Computed properties of HfZr2PtTe8 (P2/m)

HfZr2PtTe8 was modelled from HfZr2PtSe8 (P2/m; itself made from HfSe2 by substitution) by replacing Se by Te.

Method
Structure relaxed by r2SCAN+D3(BJ) in the program VASP. Also run on that structure: LDA (GPAW). Relaxed separately: rev-vdW-DF2 (VASP).

Computing times, on virtual CPUs of a shared Intel Xeon server
Method | k-points | One run
r2SCAN+D3(BJ) (VASP) | 5×8×2 | not given
r2SCAN+D3(BJ) (GPAW) | 5×8×2 | 6.1 min on 8 CPUs
rev-vdW-DF2 (VASP) | 5×8×2 | not given
LDA (GPAW) | 5×8×2 | 4.3 min on 6 CPUs
SCAN (VASP) | 5×8×2 | not given
SCAN+rVV10 (VASP) | 5×8×2 | not given
HSE06+D3(BJ) (VASP) | 3×4×1 | not given
One run is the wall time to compute the 12-atom cell from scratch, at fixed geometry with those k-points, plus any analysis of its bands, orbitals and charges, which differs between methods.

A machine-learned potential finds that this structure, once disturbed, distorts and gains at least 7 meV per atom. The density of states is a broadened average over interpolated bands, and can be 20% or more from the value at the Fermi level itself.

Structure
data_HfZr2PtTe8
_symmetry_space_group_name_H-M 'P2/m'
_symmetry_Int_Tables_number 10
_cell_length_a 6.677
_cell_length_b 3.996
_cell_length_c 13.353
_cell_angle_alpha 90
_cell_angle_beta 91.05
_cell_angle_gamma 90
loop_
_atom_site_label
_atom_site_fract_x
_atom_site_fract_y
_atom_site_fract_z
Te1 0.2809 0.5 0.3491
Te2 0.2374 0 0.5733
Te3 0.7498 0.5 0.1735
Te4 0.2664 0 0.0817
Zr1 0.0196 0 0.2589
Hf1 0 0.5 0
Pt1 0 0.5 0.5

Properties
Property | r2SCAN+D3(BJ) | rev-vdW-DF2 | LDA
Formation energy (eV/atom) | −0.825 | −0.690 | n/a
Volume per atom (Å³) | 29.68 | 28.78 | n/a
Density of states within 0.4 eV of E_F (states/eV per atom) | 0.28 | 0.36 | 0.38

It has no band gap in r2SCAN+D3(BJ), and the states at the Fermi level are mainly Zr d and Te p.